Relaxed structures: In2Al2AsSb3

Films of In2Al2AsSb3 with (11-20) faces were cut to different thicknesses. Each has the bulk's composition, and bare surfaces. The in-plane lattice was held at the bulk's, and all atoms relaxed.

The (11-20) surface of In2Al2AsSb3 (P3m1), 4.4 Å film, relaxed in r2SCAN (VASP):
16
Lattice="14.5204 0 0 0 7.6392 0 0 0 15.1987" pbc="T T F"
Sb 9.757 1.252 6.065
Sb 6.259 6.449 6.264
Sb 13.627 6.436 6.252
As 2.472 1.142 6.362
Al 7.396 0.995 7.22
Al 0.257 0.936 7.285
In 3.659 6.649 7.282
In 11.027 6.699 7.27
In 3.659 2.829 7.917
In 11.027 2.88 7.929
Al 0.257 4.756 7.914
Al 7.396 4.814 7.978
As 2.472 4.961 8.837
Sb 6.259 2.629 8.935
Sb 13.627 2.616 8.947
Sb 9.757 5.071 9.134

The (11-20) surface of In2Al2AsSb3 (P3m1), 4.4 Å film, relaxed in PBEsol (VASP):
16
Lattice="14.4578 0 0 0 7.617 0 0 0 15.1987" pbc="T T F"
Sb 9.715 1.218 6.064
Sb 13.563 6.438 6.233
Sb 6.224 6.455 6.243
As 2.466 1.127 6.339
Al 0.257 0.944 7.306
Al 7.365 1 7.251
In 3.645 6.623 7.301
In 10.986 6.665 7.296
In 3.645 2.814 7.897
In 10.986 2.857 7.903
Al 0.257 4.752 7.893
Al 7.365 4.808 7.947
As 2.466 4.935 8.859
Sb 6.224 2.646 8.956
Sb 13.563 2.629 8.966
Sb 9.715 5.026 9.134

The (11-20) surface of In2Al2AsSb3 (P3m1), 6.6 Å film, relaxed in r2SCAN (VASP):
24
Lattice="14.5204 0 0 0 7.6392 0 0 0 17.3974" pbc="T T F"
Sb 9.831 1.5 6.116
Sb 6.34 6.184 6.277
Sb 13.795 6.208 6.278
As 2.565 1.398 6.364
In 11.102 6.76 6.825
In 3.674 6.745 6.945
Al 0.307 0.88 7.01
Al 7.407 0.866 6.963
In 10.727 2.384 8.699
In 3.329 2.463 8.699
Sb 6.246 2.568 8.699
Sb 13.629 2.597 8.699
As 2.521 5.071 8.699
Sb 9.787 5.084 8.699
Al 0.015 5.222 8.699
Al 7.068 5.203 8.699
Al 0.307 0.88 10.387
Al 7.407 0.866 10.434
In 3.674 6.745 10.452
In 11.102 6.76 10.572
As 2.565 1.398 11.034
Sb 6.34 6.184 11.12
Sb 13.795 6.208 11.119
Sb 9.831 1.5 11.281

The (11-20) surface of In2Al2AsSb3 (P3m1), 6.6 Å film, relaxed in PBEsol (VASP):
24
Lattice="14.4578 0 0 0 7.617 0 0 0 17.3974" pbc="T T F"
Sb 9.794 1.494 6.124
Sb 6.311 6.158 6.27
Sb 13.731 6.186 6.272
As 2.563 1.402 6.355
In 11.057 6.746 6.862
Al 7.383 0.847 7.004
Al 0.308 0.866 7.046
In 3.665 6.736 6.968
In 3.305 2.439 8.699
In 10.683 2.351 8.699
Sb 6.208 2.576 8.699
Sb 13.563 2.613 8.699
Sb 9.737 5.049 8.699
As 2.511 5.05 8.699
Al 0.004 5.242 8.699
Al 7.021 5.213 8.699
Al 7.383 0.847 10.393
Al 0.308 0.866 10.351
In 3.665 6.736 10.429
In 11.057 6.746 10.536
As 2.563 1.402 11.042
Sb 6.311 6.158 11.128
Sb 13.731 6.186 11.126
Sb 9.794 1.494 11.273

The (11-20) surface of In2Al2AsSb3 (P3m1), 8.8 Å film, relaxed in r2SCAN (VASP):
32
Lattice="14.5204 0 0 0 7.6392 0 0 0 19.5961" pbc="T T F"
Sb 9.827 1.45 6.014
Sb 6.347 6.232 6.287
Sb 13.796 6.252 6.27
As 2.597 1.34 6.397
In 11.127 6.797 6.917
Al 7.455 0.868 7.035
Al 0.359 0.856 7.112
In 3.728 6.743 7.117
In 10.817 2.461 8.482
In 3.397 2.509 8.626
Al 7.129 5.148 8.612
Al 0.032 5.159 8.607
Sb 6.279 2.568 8.727
Sb 13.672 2.58 8.73
As 2.523 5.059 8.745
Sb 9.824 5.092 8.72
As 2.523 1.24 10.851
Sb 9.824 1.273 10.876
Sb 6.279 6.387 10.869
Sb 13.672 6.399 10.866
Al 0.032 1.339 10.989
Al 7.129 1.329 10.985
In 3.397 6.329 10.97
In 10.817 6.28 11.114
In 3.728 2.924 12.479
Al 0.359 4.675 12.484
Al 7.455 4.687 12.561
In 11.127 2.978 12.679
As 2.597 5.16 13.199
Sb 6.347 2.412 13.309
Sb 13.796 2.432 13.327
Sb 9.827 5.27 13.582

The (11-20) surface of In2Al2AsSb3 (P3m1), 8.8 Å film, relaxed in PBEsol (VASP):
32
Lattice="14.4578 0 0 0 7.617 0 0 0 19.5961" pbc="T T F"
Sb 9.787 1.442 6.024
Sb 6.323 6.213 6.28
Sb 13.729 6.236 6.261
As 2.596 1.337 6.402
In 11.083 6.789 6.962
Al 7.438 0.847 7.091
Al 0.366 0.833 7.167
In 3.727 6.732 7.151
In 10.768 2.442 8.484
In 3.378 2.489 8.64
Al 7.09 5.15 8.611
Al 0.017 5.164 8.602
Sb 6.244 2.574 8.739
Sb 13.606 2.588 8.743
As 2.51 5.035 8.745
Sb 9.78 5.067 8.734
As 2.51 1.226 10.851
Sb 9.78 1.258 10.862
Sb 6.244 6.383 10.857
Sb 13.606 6.397 10.853
Al 7.09 1.341 10.985
Al 0.017 1.356 10.994
In 3.378 6.298 10.956
In 10.768 6.25 11.112
In 3.727 2.923 12.445
Al 0.366 4.641 12.429
Al 7.438 4.655 12.505
In 11.083 2.981 12.634
As 2.596 5.145 13.194
Sb 6.323 2.404 13.316
Sb 13.729 2.427 13.335
Sb 9.787 5.251 13.572

The (11-20) surface of In2Al2AsSb3 (P3m1), 11.0 Å film, relaxed in r2SCAN (VASP):
40
Lattice="14.5204 0 0 0 7.6392 0 0 0 21.7948" pbc="T T F"
Sb 9.846 1.476 6.024
Sb 6.359 6.221 6.303
Sb 13.833 6.243 6.292
As 2.624 1.363 6.43
In 11.149 6.803 6.844
Al 7.474 0.86 7.023
Al 0.383 0.858 7.106
In 3.745 6.757 7.111
In 10.832 2.455 8.511
Al 7.135 5.147 8.635
Sb 9.824 5.078 8.601
Al 0.058 5.159 8.64
In 3.42 2.503 8.685
Sb 6.293 2.571 8.7
Sb 13.683 2.591 8.7
As 2.542 5.049 8.728
Al 0.054 1.292 10.897
As 2.544 1.27 10.897
Al 7.153 1.272 10.897
Sb 9.84 1.294 10.897
In 10.875 6.323 10.897
In 3.408 6.352 10.897
Sb 6.281 6.352 10.897
Sb 13.716 6.365 10.897
In 3.42 2.503 13.11
Sb 6.293 2.571 13.095
Sb 13.683 2.591 13.095
As 2.542 5.049 13.066
Al 7.135 5.147 13.159
Sb 9.824 5.078 13.194
Al 0.058 5.159 13.154
In 10.832 2.455 13.284
Al 0.383 0.858 14.688
In 3.745 6.757 14.684
Al 7.474 0.86 14.772
In 11.149 6.803 14.951
As 2.624 1.363 15.364
Sb 6.359 6.221 15.492
Sb 13.833 6.243 15.503
Sb 9.846 1.476 15.771

The (11-20) surface of In2Al2AsSb3 (P3m1), 11.0 Å film, relaxed in PBEsol (VASP):
40
Lattice="14.4578 0 0 0 7.617 0 0 0 21.7948" pbc="T T F"
Sb 9.81 1.474 6.043
Sb 6.337 6.199 6.308
Sb 13.768 6.222 6.294
As 2.625 1.36 6.435
In 11.105 6.796 6.89
Al 7.459 0.84 7.079
Al 0.391 0.836 7.159
In 3.744 6.746 7.152
In 10.785 2.434 8.525
Al 7.097 5.147 8.645
Sb 9.781 5.052 8.61
Al 0.047 5.162 8.645
In 3.404 2.483 8.694
Sb 6.259 2.576 8.708
Sb 13.618 2.598 8.708
As 2.532 5.025 8.734
Al 0.04 1.298 10.897
As 2.532 1.26 10.897
Al 7.111 1.277 10.897
Sb 9.795 1.281 10.897
In 3.383 6.329 10.897
Sb 6.242 6.343 10.897
In 10.821 6.296 10.897
Sb 13.648 6.356 10.897
In 3.404 2.483 13.101
Sb 6.259 2.576 13.087
Sb 13.618 2.598 13.087
As 2.532 5.025 13.061
Al 7.097 5.147 13.15
Sb 9.781 5.052 13.184
Al 0.047 5.162 13.15
In 10.785 2.434 13.269
Al 0.391 0.836 14.635
In 3.744 6.746 14.643
Al 7.459 0.84 14.715
In 11.105 6.796 14.905
As 2.625 1.36 15.36
Sb 6.337 6.199 15.486
Sb 13.768 6.222 15.501
Sb 9.81 1.474 15.751
